Relaxed structures: Fe2Co4Ni

The outermost plane of Co on both faces of a (100) film of Fe2Co4Ni was replaced by Mn, Ir or Pt. The film has 14 atoms in its cell. They relaxed, at the in-plane lattice that an earlier step gave it.

A (100) film of Fe2Co4Ni, about 10 Å thick (on the ordered crystal's own axes), spin-polarized, relaxed in PBEsol:
14
Lattice="2.4833 0 0 0 6.0457 0 0 0 22.221" pbc="T T F"
Co 0 1.04 6.592
Fe 1.242 5.101 7.285
Co 0 3.082 7.832
Ni 1.242 1.122 8.631
Co 0 5.185 9.389
Fe 1.242 3.17 9.981
Co 0 1.161 10.756
Co 1.242 5.239 11.465
Fe 0 3.23 12.24
Co 1.242 1.215 12.832
Ni 0 5.278 13.59
Co 1.242 3.318 14.389
Fe 0 1.299 14.936
Co 1.242 5.36 15.629

A (100) film of Fe2Co4Ni, about 10 Å thick (on the ordered crystal's own axes), with Mn for the outermost Co, spin-polarized, relaxed in PBEsol:
14
Lattice="2.4833 0 0 0 6.0457 0 0 0 22.0383" pbc="T T F"
Mn 0 1.124 6.397
Fe 1.242 5.096 7.128
Co 0 3.15 7.827
Ni 1.242 1.154 8.547
Co 0 5.218 9.24
Fe 1.242 3.198 9.92
Co 0 1.176 10.683
Co 1.242 5.224 11.356
Fe 0 3.202 12.119
Co 1.242 1.182 12.798
Ni 0 5.246 13.491
Co 1.242 3.25 14.211
Fe 0 1.304 14.91
Mn 1.242 5.276 15.641

A (100) film of Fe2Co4Ni, about 10 Å thick (on the ordered crystal's own axes), with Ir for the outermost Co, spin-polarized, relaxed in PBEsol:
14
Lattice="2.4833 0 0 0 6.0457 0 0 0 22.0383" pbc="T T F"
Ir 0 1.081 6.326
Fe 1.242 5.105 7.187
Co 0 3.111 7.745
Ni 1.242 1.134 8.552
Co 0 5.194 9.297
Fe 1.242 3.184 9.886
Co 0 1.169 10.658
Co 1.242 5.231 11.38
Fe 0 3.215 12.152
Co 1.242 1.206 12.741
Ni 0 5.265 13.486
Co 1.242 3.289 14.294
Fe 0 1.295 14.851
Ir 1.242 5.319 15.712

A (100) film of Fe2Co4Ni, about 10 Å thick (on the ordered crystal's own axes), with Pt for the outermost Co, spin-polarized, relaxed in PBEsol:
14
Lattice="2.4833 0 0 0 6.0457 0 0 0 22.0383" pbc="T T F"
Pt 0 1.105 6.268
Fe 1.242 5.112 7.192
Co 0 3.119 7.783
Ni 1.242 1.14 8.542
Co 0 5.195 9.296
Fe 1.242 3.191 9.898
Co 0 1.169 10.648
Co 1.242 5.231 11.39
Fe 0 3.209 12.14
Co 1.242 1.205 12.743
Ni 0 5.26 13.496
Co 1.242 3.281 14.256
Fe 0 1.288 14.846
Pt 1.242 5.295 15.77
